Relaxed structures: BaTiO3

In BaTiO3, a fraction x of the Ba atoms was replaced by Pb. Every composition used one cell of 15 atoms with 3 of these sites, and the atoms and the lattice relaxed.

Ba2PbTi3O9 (P3m1), unstable to distortion according to a learned potential, relaxed in PBE:
{"group": "P3m1", "cell": {"a": 5.696, "c": 7.052}, "sites": [["Ba", "1b", "1/3", "2/3", 0.3279], ["Ba", "1c", "2/3", "1/3", 0.6663], ["O", "3d", 0.1684, 0.3368, 0.6893], ["O", "3d", 0.3306, 0.1653, 0.3523], ["O", "3d", 0.5027, 0.0054, 0.0166], ["Pb", "1a", 0, 0, 0.9667], ["Ti", "1a", 0, 0, 0.476], ["Ti", "1b", "1/3", "2/3", 0.8246], ["Ti", "1c", "2/3", "1/3", 0.1508]]}
